Relaxed structures: GaAlO3

In GaAlO3, a fraction x of the Ga atoms was replaced by In. Every composition used one cell of 10 atoms with 2 of these sites, and the atoms and the lattice relaxed.

InGaAl2O6 (Cm), relaxed in PBEsol (VASP):
{"group": "Cm", "cell": {"a": 11.559, "b": 3.015, "c": 6.196, "beta": 105.33}, "sites": [["Al", "2a", 0.1595, 0.5, 0.3257], ["Al", "2a", 0.3404, 0, 0.6594], ["Ga", "2a", 0.3933, 0.5, 0.1849], ["In", "2a", 0.1182, 0, 0.8203], ["O", "2a", 0.172, 0, 0.5319], ["O", "2a", 0.184, 0, 0.1546], ["O", "2a", 0.3109, 0.5, 0.8696], ["O", "2a", 0.3336, 0.5, 0.4511], ["O", "2a", 0.4911, 0, 0.2367], ["O", "2a", 0.4971, 0, 0.7658]]}
